Computed properties of NaZn2 (P6/mmm)

NaZn2 was derived from LiAg2 (P6/mmm; itself made from NaHg2 by substitution) by replacing Ag by Zn, then replacing Li by Na.

How was it computed?
We optimised the atoms and lattice with plane-wave PBEsol in GPAW, keeping the symmetry. For comparison we relaxed it with the machine-learned potential PET-OMAD-S, r2SCAN (GPAW) and PBE+D3(BJ) (VASP).

Computing times, on virtual CPUs of a shared server
Method | k-points | One run
PBEsol (GPAW) | 10×10×14 | 64 s on 2 CPUs
PBE+D3(BJ) (VASP) | 10×10×14 | not given
r2SCAN (GPAW) | 10×10×14 | 1.9 min on 2 CPUs
PET-OMAD-S | n/a | under 1 s on 1 CPU
One run is the wall time to compute the 3-atom cell from scratch, at fixed geometry with those k-points, plus any analysis of its bands, orbitals and charges, which differs between methods.

A machine-learned potential finds that this structure, once disturbed, distorts and gains at least 30 meV per atom. The density of states is a broadened average over interpolated bands, and can be 20% or more from the value at the Fermi level itself.

Where are the atoms?
The crystal is hexagonal (P6/mmm). Its primitive cell in fractional coordinates:
a, b, c = 4.632, 4.632, 2.892 Å; α, β, γ = 90°, 90°, 120°
Na 0 0 0
Zn 0.6667 0.3333 0.5
Zn 0.3333 0.6667 0.5

What is known of its stability?
At 0 K, PBEsol finds no imaginary vibration at the zone centre, though PET-OMAD-S finds a vibration that is very soft or unstable. In PBEsol it is unstable against its elements.

What does the calculation predict?
Property | Method and value
Formation energy (eV/atom) | PBEsol gives 0.097, PET-OMAD-S gives 0.092, PBE+D3(BJ) gives 0.045
Volume per atom (Å³) | PBEsol gives 17.92, PET-OMAD-S gives 17.86, r2SCAN gives 18.55, PBE+D3(BJ) gives 17.83
Bulk modulus (GPa) | PBEsol gives 38, PET-OMAD-S gives 33
Density of states at E_F (states/eV per atom) | PBEsol gives 0.31, r2SCAN gives 0.34, PBE+D3(BJ) gives 0.31
Shear modulus (GPa) | PBEsol gives 22, PET-OMAD-S gives 20
Debye temperature from elasticity (K) | PBEsol gives 274, PET-OMAD-S gives 258

It has no band gap in PBEsol, and the states at the Fermi level are mainly Zn p.